Crystal record: CdHgZnSe3 (Cm)

CdHgZnSe3 was modelled from CdHgZnS3 (Cm; itself made from ZnS by substitution) by replacing S by Se.

The geometry is from r2SCAN (VASP, 450 eV cutoff) under symmetry constraints. Single-point runs followed with the hybrid HSE06@PBE (GPAW). Values from PBE (VASP) follow a separate relaxation.

Computing times, on virtual CPUs of a shared server
Method | k-points | One run
r2SCAN (VASP) | 6×5×6 | not given
r2SCAN (GPAW) | 6×5×6 | 11 min on 4 CPUs
PBE (VASP) | 6×5×6 | not given
HSE06@PBE (GPAW) | 4×3×4 | 7.7 min on 2 CPUs
One run is the wall time to compute the 6-atom cell from scratch, at fixed geometry with those k-points, plus any analysis of its bands, orbitals and charges, which differs between methods.

Spin-orbit coupling is left out of the properties listed below, though the crystal holds Hg.

The crystal is monoclinic (Cm). Its primitive cell in JSON:
{"lattice_angstrom": [[0.0, 4.2188, 0.0], [-2.5715, 0.0, 5.4471], [7.0312, -2.1094, -0.019]], "species": ["Se", "Se", "Se", "Zn", "Cd", "Hg"], "fractional": [[0.5013, 0.2208, 0.0026], [0.1572, 0.9219, 0.3144], [0.841, 0.6103, 0.682], [0.9998, 0.9993, 0.9995], [0.663, 0.6632, 0.326], [0.3377, 0.3345, 0.6755]]}

Zn has 4 Se at 2.45 to 2.49 Å; Cd has 4 Se at 2.64 to 2.66 Å; Hg has 4 Se at 2.67 to 2.68 Å.

Property | Method and value
Band gap (eV) | r2SCAN gives 0.56, HSE06@PBE gives 0.95, PBE gives 0.07
Formation energy (eV/atom) | r2SCAN gives −0.602, PBE gives −0.499
Volume per atom (Å³) | r2SCAN gives 26.90, PBE gives 27.88
Harmonic-mean electron mass (m_e) | r2SCAN gives 0.059
Harmonic-mean hole mass (m_e) | r2SCAN gives 0.15

In r2SCAN the gap is direct; the valence edge is mainly Se p.

At 0 K, the machine-learned potential PET-OMAD-S finds no imaginary vibration in a supercell of 24 atoms.